Relaxed structures: Pb3Si13

A uniaxial stress strained Pb3Si13 along [0001]. Positive strain is tensile. Indices refer to the conventional cell of the ordered crystal (R3m). On the cubic axes of the simpler crystal in which Si and Pb aren't told apart, [0001] is of the type <111>. The atoms and the rest of the lattice relaxed, so that the only stress is the imposed one.

Pb3Si13 (R3m), -1.5% uniaxial strain along [0001], relaxed in r2SCAN (VASP):
{"group": "R3m", "cell": {"a": 4.034, "c": 78.468}, "sites": [["Pb", "3a", 0, 0, 0.0311], ["Pb", "3a", 0, 0, 0.8121], ["Pb", "3a", 0, 0, 0.907], ["Si", "3a", 0, 0, 0.0647], ["Si", "3a", 0, 0, 0.1589], ["Si", "3a", 0, 0, 0.1884], ["Si", "3a", 0, 0, 0.2827], ["Si", "3a", 0, 0, 0.3126], ["Si", "3a", 0, 0, 0.4066], ["Si", "3a", 0, 0, 0.4365], ["Si", "3a", 0, 0, 0.5307], ["Si", "3a", 0, 0, 0.5602], ["Si", "3a", 0, 0, 0.6548], ["Si", "3a", 0, 0, 0.6844], ["Si", "3a", 0, 0, 0.7785], ["Si", "3a", 0, 0, 0.9406]]}

Pb3Si13 (R3m), -1.5% uniaxial strain along [0001], relaxed in PBEsol (VASP):
{"group": "R3m", "cell": {"a": 4.021, "c": 78.416}, "sites": [["Pb", "3a", 0, 0, 0.0925], ["Pb", "3a", 0, 0, 0.1883], ["Pb", "3a", 0, 0, 0.9687], ["Si", "3a", 0, 0, 0.059], ["Si", "3a", 0, 0, 0.2219], ["Si", "3a", 0, 0, 0.3158], ["Si", "3a", 0, 0, 0.3454], ["Si", "3a", 0, 0, 0.4398], ["Si", "3a", 0, 0, 0.4693], ["Si", "3a", 0, 0, 0.5636], ["Si", "3a", 0, 0, 0.5934], ["Si", "3a", 0, 0, 0.6873], ["Si", "3a", 0, 0, 0.7172], ["Si", "3a", 0, 0, 0.8116], ["Si", "3a", 0, 0, 0.8411], ["Si", "3a", 0, 0, 0.9351]]}

Pb3Si13 (R3m), +1.5% uniaxial strain along [0001], relaxed in r2SCAN (VASP):
{"group": "R3m", "cell": {"a": 4.01, "c": 80.857}, "sites": [["Pb", "3a", 0, 0, 0.0312], ["Pb", "3a", 0, 0, 0.812], ["Pb", "3a", 0, 0, 0.9072], ["Si", "3a", 0, 0, 0.0645], ["Si", "3a", 0, 0, 0.1593], ["Si", "3a", 0, 0, 0.1883], ["Si", "3a", 0, 0, 0.2829], ["Si", "3a", 0, 0, 0.3124], ["Si", "3a", 0, 0, 0.4069], ["Si", "3a", 0, 0, 0.4363], ["Si", "3a", 0, 0, 0.5309], ["Si", "3a", 0, 0, 0.56], ["Si", "3a", 0, 0, 0.6549], ["Si", "3a", 0, 0, 0.684], ["Si", "3a", 0, 0, 0.7786], ["Si", "3a", 0, 0, 0.9405]]}

Pb3Si13 (R3m), +1.5% uniaxial strain along [0001], relaxed in PBEsol (VASP):
{"group": "R3m", "cell": {"a": 3.991, "c": 80.804}, "sites": [["Pb", "3a", 0, 0, 0.0315], ["Pb", "3a", 0, 0, 0.8115], ["Pb", "3a", 0, 0, 0.9077], ["Si", "3a", 0, 0, 0.0647], ["Si", "3a", 0, 0, 0.1593], ["Si", "3a", 0, 0, 0.1883], ["Si", "3a", 0, 0, 0.2831], ["Si", "3a", 0, 0, 0.3124], ["Si", "3a", 0, 0, 0.4068], ["Si", "3a", 0, 0, 0.4362], ["Si", "3a", 0, 0, 0.5309], ["Si", "3a", 0, 0, 0.5599], ["Si", "3a", 0, 0, 0.6548], ["Si", "3a", 0, 0, 0.6839], ["Si", "3a", 0, 0, 0.7783], ["Si", "3a", 0, 0, 0.9408]]}

Pb3Si13 (R3m), +3% uniaxial strain along [0001], relaxed in r2SCAN (VASP):
{"group": "R3m", "cell": {"a": 3.997, "c": 82.052}, "sites": [["Pb", "3a", 0, 0, 0.0926], ["Pb", "3a", 0, 0, 0.1881], ["Pb", "3a", 0, 0, 0.9687], ["Si", "3a", 0, 0, 0.0595], ["Si", "3a", 0, 0, 0.2214], ["Si", "3a", 0, 0, 0.3162], ["Si", "3a", 0, 0, 0.345], ["Si", "3a", 0, 0, 0.4402], ["Si", "3a", 0, 0, 0.469], ["Si", "3a", 0, 0, 0.5638], ["Si", "3a", 0, 0, 0.593], ["Si", "3a", 0, 0, 0.6877], ["Si", "3a", 0, 0, 0.7169], ["Si", "3a", 0, 0, 0.8117], ["Si", "3a", 0, 0, 0.8405], ["Si", "3a", 0, 0, 0.9355]]}

Pb3Si13 (R3m), +3% uniaxial strain along [0001], relaxed in PBEsol (VASP):
{"group": "R3m", "cell": {"a": 3.973, "c": 81.998}, "sites": [["Pb", "3a", 0, 0, 0.0923], ["Pb", "3a", 0, 0, 0.1885], ["Pb", "3a", 0, 0, 0.9684], ["Si", "3a", 0, 0, 0.0593], ["Si", "3a", 0, 0, 0.2216], ["Si", "3a", 0, 0, 0.3164], ["Si", "3a", 0, 0, 0.3451], ["Si", "3a", 0, 0, 0.4403], ["Si", "3a", 0, 0, 0.469], ["Si", "3a", 0, 0, 0.564], ["Si", "3a", 0, 0, 0.593], ["Si", "3a", 0, 0, 0.6877], ["Si", "3a", 0, 0, 0.7168], ["Si", "3a", 0, 0, 0.8117], ["Si", "3a", 0, 0, 0.8404], ["Si", "3a", 0, 0, 0.9353]]}

Pb3Si13 (R3m), +3% uniaxial strain along [0001], other dimensions held, relaxed in r2SCAN (VASP):
{"group": "R3m", "cell": {"a": 4.022, "c": 82.052}, "sites": [["Pb", "3a", 0, 0, 0.0312], ["Pb", "3a", 0, 0, 0.812], ["Pb", "3a", 0, 0, 0.9072], ["Si", "3a", 0, 0, 0.0645], ["Si", "3a", 0, 0, 0.1594], ["Si", "3a", 0, 0, 0.1883], ["Si", "3a", 0, 0, 0.283], ["Si", "3a", 0, 0, 0.3123], ["Si", "3a", 0, 0, 0.407], ["Si", "3a", 0, 0, 0.4362], ["Si", "3a", 0, 0, 0.531], ["Si", "3a", 0, 0, 0.5599], ["Si", "3a", 0, 0, 0.655], ["Si", "3a", 0, 0, 0.6839], ["Si", "3a", 0, 0, 0.7787], ["Si", "3a", 0, 0, 0.9405]]}

Pb3Si13 (R3m), +3% uniaxial strain along [0001], other dimensions held, relaxed in PBEsol (VASP):
{"group": "R3m", "cell": {"a": 4.006, "c": 81.998}, "sites": [["Pb", "3a", 0, 0, 0.0924], ["Pb", "3a", 0, 0, 0.1884], ["Pb", "3a", 0, 0, 0.9686], ["Si", "3a", 0, 0, 0.0592], ["Si", "3a", 0, 0, 0.2217], ["Si", "3a", 0, 0, 0.3163], ["Si", "3a", 0, 0, 0.3451], ["Si", "3a", 0, 0, 0.4402], ["Si", "3a", 0, 0, 0.4691], ["Si", "3a", 0, 0, 0.5639], ["Si", "3a", 0, 0, 0.5931], ["Si", "3a", 0, 0, 0.6876], ["Si", "3a", 0, 0, 0.7168], ["Si", "3a", 0, 0, 0.8117], ["Si", "3a", 0, 0, 0.8405], ["Si", "3a", 0, 0, 0.9354]]}
